Relaxed structures: Mg4Zn3O7

In Mg4Zn3O7, every Zn atom was replaced by Cu, Cd or Hg. Each began in the structure of Mg4Zn3O7, and the atoms and the lattice relaxed within its symmetry.

Mg4Cu3O7 (R-3m), unstable to distortion according to a learned potential, relaxed in PBE (VASP):
{"group": "R-3m", "cell": {"a": 3.009, "c": 51.4}, "sites": [["Cu", "3a", 0, 0, 0], ["Cu", "6c", 0, 0, 0.2854], ["Mg", "6c", 0, 0, 0.1428], ["Mg", "6c", 0, 0, 0.4284], ["O", "3b", 0, 0, 0.5], ["O", "6c", 0, 0, 0.0721], ["O", "6c", 0, 0, 0.2143], ["O", "6c", 0, 0, 0.3564]]}

Mg4Cd3O7 (R-3m), relaxed in r2SCAN (our DFT code):
{"group": "R-3m", "cell": {"a": 3.108, "c": 54.74}, "sites": [["Cd", "3a", 0, 0, 0], ["Cd", "6c", 0, 0, 0.2803], ["Mg", "6c", 0, 0, 0.1448], ["Mg", "6c", 0, 0, 0.4344], ["O", "3b", 0, 0, 0.5], ["O", "6c", 0, 0, 0.0802], ["O", "6c", 0, 0, 0.2103], ["O", "6c", 0, 0, 0.3599]]}

Mg4Hg3O7 (R-3m), unstable to distortion according to a learned potential, relaxed in r2SCAN (our DFT code):
{"group": "R-3m", "cell": {"a": 3.115, "c": 56.858}, "sites": [["Hg", "3a", 0, 0, 0], ["Hg", "6c", 0, 0, 0.2781], ["Mg", "6c", 0, 0, 0.1457], ["Mg", "6c", 0, 0, 0.4369], ["O", "3b", 0, 0, 0.5], ["O", "6c", 0, 0, 0.0841], ["O", "6c", 0, 0, 0.2086], ["O", "6c", 0, 0, 0.3611]]}

Mg4Cd3O7 (R-3m), held on the lattice of Mg4Zn3O7, relaxed in r2SCAN (our DFT code):
{"group": "R-3m", "cell": {"a": 2.993, "c": 51.331}, "sites": [["Cd", "3a", 0, 0, 0], ["Cd", "6c", 0, 0, 0.2795], ["Mg", "6c", 0, 0, 0.1451], ["Mg", "6c", 0, 0, 0.4354], ["O", "3b", 0, 0, 0.5], ["O", "6c", 0, 0, 0.0815], ["O", "6c", 0, 0, 0.2097], ["O", "6c", 0, 0, 0.3603]]}
